Relaxed structures: KCl

In KCl, a fraction x of the Cl atoms was replaced by Br. Every composition used one cell of 8 atoms with 4 of these sites, and the atoms and the lattice relaxed.

K4BrCl3 (Pm-3m), relaxed in PBEsol (VASP):
{"group": "Pm-3m", "cell": {"a": 6.334}, "sites": [["Br", "1b", 0.5, 0.5, 0.5], ["Cl", "3d", 0, 0, 0.5], ["K", "1a", 0, 0, 0], ["K", "3c", 0, 0.5, 0.5]]}

K4BrCl3 (Pm-3m), relaxed in PBE (SIESTA):
{"group": "Pm-3m", "cell": {"a": 6.473}, "sites": [["Br", "1b", 0.5, 0.5, 0.5], ["Cl", "3d", 0, 0, 0.5], ["K", "1a", 0, 0, 0], ["K", "3c", 0, 0.5, 0.5]]}

K2BrCl (P4/mmm), relaxed in PBEsol (VASP):
{"group": "P4/mmm", "cell": {"a": 4.535, "c": 6.414}, "sites": [["Br", "1b", 0, 0, 0.5], ["Cl", "1c", 0.5, 0.5, 0], ["K", "1a", 0, 0, 0], ["K", "1d", 0.5, 0.5, 0.5]]}

K4Br3Cl (Pm-3m), relaxed in PBEsol (VASP):
{"group": "Pm-3m", "cell": {"a": 6.488}, "sites": [["Br", "3c", 0, 0.5, 0.5], ["Cl", "1a", 0, 0, 0], ["K", "1b", 0.5, 0.5, 0.5], ["K", "3d", 0, 0, 0.5]]}
